Crystal record: Hf2TiIrSi4 (Pm)

This crystal was modelled from Hf2TiPdSi4 (Pm; itself made from TiSi by substitution) by replacing Pd by Ir.

We optimised the atoms and lattice with plane-wave PBEsol in VASP, keeping the symmetry. For comparison we relaxed it with the machine-learned potential MACE-MPA-0.

Computing times, on virtual CPUs of a shared server
Method | k-points | One run
PBEsol (VASP) | 8×11×6 | 3.4 min on 2 CPUs
rSCAN (VASP) | 8×11×6 | 6.1 min on 6 CPUs
MACE-MPA-0 | n/a | under 1 s on 1 CPU
One run is the wall time to compute the 8-atom cell from scratch, at fixed geometry with those k-points, plus any analysis of its bands, orbitals and charges, which differs between methods.

The density of states is a broadened average over interpolated bands, and can be 20% or more from the value at the Fermi level itself.

Property | PBEsol | MACE-MPA-0
Formation energy (eV/atom) | −0.675 | −0.617
Volume per atom (Å³) | 15.34 | 15.79
Bulk modulus (GPa) | n/a | 145
Density of states at E_F (states/eV per atom) | 0.46 | n/a

It has no band gap in PBEsol, and the states at the Fermi level are mainly Hf d and Ti d.

At 0 K, MACE-MPA-0 finds no imaginary vibration in a supercell of 64 atoms.

data_Hf2TiIrSi4
_symmetry_space_group_name_H-M 'Pm'
_symmetry_Int_Tables_number 6
_cell_length_a 5.076
_cell_length_b 3.799
_cell_length_c 6.372
_cell_angle_alpha 90
_cell_angle_beta 92.7
_cell_angle_gamma 90
loop_
_atom_site_label
_atom_site_fract_x
_atom_site_fract_y
_atom_site_fract_z
Si1 0.8386 0.5 0.5438
Si2 0.1651 0 0.4773
Si3 0.3614 0 0.9343
Si4 0.6324 0.5 0.0502
Ti1 0.6395 0 0.3216
Ir1 0.3767 0.5 0.6701
Hf1 0.8594 0 0.8238
Hf2 0.1268 0.5 0.179